Relaxed structures: AgCuAl2

In AgCuAl2, every Al atom was replaced by Ti, In or Sn. Each began in the structure of AgCuAl2, and the atoms and the lattice relaxed within its symmetry.

AgCuTi2 (P3m1), relaxed in PBEsol:
{"group": "P3m1", "cell": {"a": 2.864, "c": 8.743}, "sites": [["Ag", "1b", "1/3", "2/3", 0.2393], ["Cu", "1a", 0, 0, 0.9944], ["Ti", "1a", 0, 0, 0.5085], ["Ti", "1c", "2/3", "1/3", 0.7578]]}

AgCuIn2 (P3m1), unstable to distortion according to a learned potential, relaxed in r2SCAN:
{"group": "P3m1", "cell": {"a": 3.214, "c": 8.84}, "sites": [["Ag", "1b", "1/3", "2/3", 0.2212], ["Cu", "1a", 0, 0, 0.0083], ["In", "1a", 0, 0, 0.4841], ["In", "1c", "2/3", "1/3", 0.7864]]}

AgCuIn2 (P3m1), unstable to distortion according to a learned potential, relaxed in PBEsol:
{"group": "P3m1", "cell": {"a": 3.176, "c": 8.792}, "sites": [["Ag", "1b", "1/3", "2/3", 0.2227], ["Cu", "1a", 0, 0, 0.0088], ["In", "1a", 0, 0, 0.4833], ["In", "1c", "2/3", "1/3", 0.7852]]}

AgCuSn2 (P3m1), unstable to distortion according to a learned potential, relaxed in r2SCAN:
{"group": "P3m1", "cell": {"a": 3.263, "c": 9.027}, "sites": [["Ag", "1b", "1/3", "2/3", 0.2166], ["Cu", "1a", 0, 0, 0.0119], ["Sn", "1a", 0, 0, 0.476], ["Sn", "1c", "2/3", "1/3", 0.7955]]}

AgCuSn2 (P3m1), unstable to distortion according to a learned potential, relaxed in PBEsol:
{"group": "P3m1", "cell": {"a": 3.225, "c": 8.955}, "sites": [["Ag", "1b", "1/3", "2/3", 0.2185], ["Cu", "1a", 0, 0, 0.0123], ["Sn", "1a", 0, 0, 0.4758], ["Sn", "1c", "2/3", "1/3", 0.7935]]}

AgCuTi2 (P3m1), held on the lattice of AgCuAl2, relaxed in r2SCAN:
{"group": "P3m1", "cell": {"a": 2.85, "c": 8.573}, "sites": [["Ag", "1b", "1/3", "2/3", 0.2385], ["Cu", "1a", 0, 0, 0.9949], ["Ti", "1a", 0, 0, 0.5079], ["Ti", "1c", "2/3", "1/3", 0.7587]]}

AgCuTi2 (P3m1), held on the lattice of AgCuAl2, relaxed in PBEsol:
{"group": "P3m1", "cell": {"a": 2.85, "c": 8.508}, "sites": [["Ag", "1b", "1/3", "2/3", 0.2388], ["Cu", "1a", 0, 0, 0.9951], ["Ti", "1a", 0, 0, 0.5076], ["Ti", "1c", "2/3", "1/3", 0.7586]]}
